Computed properties of LaGaAsF (P4/nmm)

This crystal was modelled from LaRhAsF (P4/nmm) by replacing Rh by Ga.

Our DFT code relaxed the cell in r2SCAN, with our DFT code's soft PAW datasets, plane waves to 500 eV, Gaussian smearing of 0.1 eV. A copy was also relaxed with PBEsol (our DFT code) and the machine-learned potential PET-MAD-S 1.6.

Computing times, on virtual CPUs of a shared AMD EPYC server
Method | k-points | One run
r2SCAN (our DFT code) | 9×9×4 | 54 s on 1 CPU
r2SCAN (VASP) | 9×9×4 | not given
PBEsol (our DFT code) | 9×9×4 | 31 s on 1 CPU
r2SCAN+SOC (our DFT code) | 9×9×4 | 70 s on 2 CPUs
HSE06 (our DFT code) | 7×7×3 | 49 s on 4 CPUs
PET-MAD-S 1.6 | n/a | under 1 s on 1 CPU
One run is the wall time to compute the 8-atom cell from scratch, at fixed geometry with those k-points, plus any analysis of its bands, orbitals and charges, which differs between methods.

The cell's proportions changed by 22% as it relaxed. A machine-learned potential finds that this structure, once disturbed, distorts and gains at least 168 meV per atom. The density of states is a broadened average over interpolated bands, and can be 20% or more from the value at the Fermi level itself.

The crystal is tetragonal (P4/nmm). Its primitive cell in extended XYZ format, in Å:
8
Lattice="3.9546 0 0 0 3.9546 0 0 0 10.5673" pbc="T T T"
F 0 0 5.284
F 1.977 1.977 5.284
As 1.977 0 8.211
As 0 1.977 2.356
Ga 0 0 0
Ga 1.977 1.977 0
La 1.977 0 3.641
La 0 1.977 6.926

Formation energy (eV/atom): r2SCAN gives −1.902, PBEsol gives −1.731, PET-MAD-S 1.6 gives −1.914
Volume per atom (Å³): r2SCAN gives 20.66, PBEsol gives 19.91, PET-MAD-S 1.6 gives 20.50
Density of states at E_F (states/eV per atom): r2SCAN gives 0.43, PBEsol gives 0.47
Highest phonon at Γ (cm⁻¹): PBEsol gives 279, PET-MAD-S 1.6 gives 269

It has no band gap in r2SCAN. It has none in HSE06 either.

At 0 K, PBEsol finds it unstable, with imaginary vibration at the zone centre (down to 75i cm⁻¹).